Relaxed structures: Ta3Ti

Superlattices of Ta3Ti and Hf3Ti were built with (010) interfaces. Each has n planes of Ta and then n of Hf, and n was varied. Indices refer to the conventional cell of the ordered crystal (Cmmm). On the cubic axes of the simpler crystal in which Ti and Ta aren't told apart, (010) is of the type {110}. Each stands free: its atoms and lattice relaxed, so the two kinds of layer share one in-plane lattice. The two pure crystals are given unstrained, in the same structure.

Ta3Ti (Cmmm), relaxed in LDA (SIESTA):
{"group": "Cmmm", "cell": {"a": 3.253, "b": 4.528, "c": 9.142}, "sites": [["Ta", "2b", 0, 0.5, 0], ["Ta", "4k", 0, 0, 0.2526], ["Ti", "2c", 0, 0.5, 0.5]]}

Hf3Ta3Ti2 (Pmmm), 1 + 1 superlattice, spin-polarized, unstable to distortion according to a learned potential, relaxed in LDA (SIESTA) (doubtful):
{"group": "Pmmm", "cell": {"a": 3.328, "b": 4.693, "c": 9.175}, "sites": [["Hf", "1b", 0.5, 0, 0], ["Hf", "2q", 0, 0, 0.2603], ["Ta", "1e", 0, 0.5, 0], ["Ta", "2t", 0.5, 0.5, 0.2487], ["Ti", "1d", 0.5, 0, 0.5], ["Ti", "1g", 0, 0.5, 0.5]]}

Hf3Ta3Ti2 (Pmma), 2 + 2 superlattice, unstable to distortion according to a learned potential, relaxed in LDA (SIESTA):
{"group": "Pmma", "cell": {"a": 3.292, "b": 9.298, "c": 9.416}, "sites": [["Hf", "2e", 0.25, 0, 0.6382], ["Hf", "4k", 0.25, 0.2627, 0.362], ["Ta", "2e", 0.25, 0, 0.1156], ["Ta", "4k", 0.25, 0.2519, 0.8846], ["Ti", "2f", 0.25, 0.5, 0.1237], ["Ti", "2f", 0.25, 0.5, 0.6334]]}

Hf3Ti (P4/mmm), relaxed in PBE (VASP):
{"group": "P4/mmm", "cell": {"a": 3.123, "c": 8.678}, "sites": [["Hf", "1c", 0.5, 0.5, 0], ["Hf", "2g", 0, 0, 0.2607], ["Ti", "1d", 0.5, 0.5, 0.5]]}

Hf3Ti (P4/mmm), relaxed in LDA (SIESTA):
{"group": "P4/mmm", "cell": {"a": 3.029, "c": 8.48}, "sites": [["Hf", "1c", 0.5, 0.5, 0], ["Hf", "2g", 0, 0, 0.2606], ["Ti", "1d", 0.5, 0.5, 0.5]]}
